Relaxed structures: YS2

Films of YS2 with (001) faces were cut to different thicknesses. Each has the bulk's composition, and bare surfaces. The in-plane lattice was held at the bulk's, and all atoms relaxed.

The (001) surface of YS2 (P21/c), 3.9 Å film, relaxed in PBEsol (our DFT code):
6
Lattice="7.8168 0 0 0 3.8417 0 0 0 14.9758" pbc="T T F"
S 0.403 2.765 5.992
S 4.286 1.446 6.609
Y 1.614 0.83 7.278
Y 6.207 3.012 7.698
S 3.535 2.396 8.367
S 7.417 1.077 8.984

The (001) surface of YS2 (P21/c), 3.9 Å film, relaxed in r2SCAN (VASP):
6
Lattice="7.8942 0 0 0 3.9068 0 0 0 14.9758" pbc="T T F"
S 0.418 2.828 5.991
S 4.323 1.486 6.606
Y 1.627 0.859 7.268
Y 6.271 3.048 7.708
S 3.575 2.421 8.37
S 7.48 1.078 8.985

The (001) surface of YS2 (P21/c), 7.7 Å film, relaxed in PBEsol (our DFT code):
12
Lattice="7.8168 0 0 0 3.8417 0 0 0 18.8342" pbc="T T F"
S 4.015 1.367 6.086
S 0.224 2.784 6.158
Y 5.68 3.179 7.111
Y 1.16 0.827 7.736
S 3.328 2.245 7.906
S 6.485 1.123 8.877
S 1.337 3.044 9.957
S 4.494 0.324 10.928
Y 6.662 2.747 11.098
Y 2.142 1.258 11.723
S 7.598 0.863 12.676
S 3.807 3.288 12.748

The (001) surface of YS2 (P21/c), 11.6 Å film, relaxed in PBEsol (our DFT code):
18
Lattice="7.8168 0 0 0 3.8417 0 0 0 22.6927" pbc="T T F"
S 4.183 1.4 6.304
S 0.846 2.741 6.434
Y 6.144 3.096 6.883
Y 1.656 0.769 8.16
S 3.857 2.451 8.154
S 6.761 0.986 8.676
S 1.041 2.863 10.262
S 3.938 0.595 10.437
Y 6.072 2.786 10.589
Y 1.752 1.056 12.103
S 3.886 3.247 12.255
S 6.783 0.979 12.431
S 1.062 2.855 14.016
S 3.967 1.39 14.539
Y 6.168 3.073 14.533
Y 1.679 0.745 15.81
S 6.978 1.1 16.259
S 3.641 2.442 16.389

The (001) surface of YS2 (P21/c), 11.6 Å film, relaxed in r2SCAN (VASP):
18
Lattice="7.8942 0 0 0 3.9068 0 0 0 22.6927" pbc="T T F"
S 4.051 1.392 5.99
S 0.499 2.754 6.217
Y 5.896 3.155 6.799
S 3.556 2.321 7.832
Y 1.348 0.726 7.908
S 6.597 1.005 8.614
S 1.007 2.92 10.166
S 4.005 0.536 10.442
Y 6.143 2.822 10.674
Y 1.759 1.085 12.019
S 3.897 3.371 12.251
S 6.894 0.987 12.526
S 1.304 2.901 14.079
Y 6.553 3.181 14.785
S 4.345 1.586 14.861
Y 2.005 0.751 15.894
S 7.403 1.153 16.476
S 3.85 2.515 16.703

The (001) surface of YS2 (P21/c), 15.4 Å film, relaxed in PBEsol (our DFT code):
24
Lattice="7.8168 0 0 0 3.8417 0 0 0 26.5512" pbc="T T F"
S 4.256 1.408 6.298
S 0.92 2.743 6.488
Y 6.208 3.111 6.863
S 3.921 2.469 8.15
Y 1.709 0.766 8.235
S 6.809 0.991 8.67
S 1.044 2.875 10.33
S 3.916 0.598 10.396
Y 6.066 2.798 10.522
Y 1.752 1.091 12.22
S 3.869 3.205 12.188
S 6.786 0.996 12.386
S 1.039 2.916 14.165
Y 6.073 3.012 14.331
S 3.957 1.285 14.363
Y 1.759 0.877 16.029
S 6.781 0.954 16.221
S 3.909 2.519 16.155
S 1.017 2.911 17.881
Y 6.117 2.686 18.316
S 3.904 0.548 18.401
Y 1.617 1.19 19.688
S 6.906 0.822 20.063
S 3.569 3.329 20.253

The (001) surface of YS2 (P21/c), 15.4 Å film, relaxed in r2SCAN (VASP):
24
Lattice="7.8942 0 0 0 3.9068 0 0 0 26.5512" pbc="T T F"
S 4.215 1.445 6.016
S 0.732 2.787 6.326
Y 6.099 3.19 6.736
S 3.772 2.404 7.863
Y 1.54 0.756 8.069
S 6.725 1.01 8.58
S 1.003 2.931 10.245
S 3.926 0.571 10.352
Y 6.106 2.856 10.508
S 3.867 3.317 12.137
Y 1.739 1.143 12.159
S 6.837 1.031 12.384
S 1.066 2.985 14.167
S 4.036 1.364 14.415
Y 6.164 3.096 14.393
Y 1.798 0.903 16.043
S 3.977 2.524 16.199
S 6.9 0.977 16.306
S 1.178 2.963 17.971
Y 6.363 2.709 18.483
S 4.131 0.451 18.689
Y 1.804 1.236 19.815
S 7.171 0.834 20.225
S 3.688 3.399 20.536
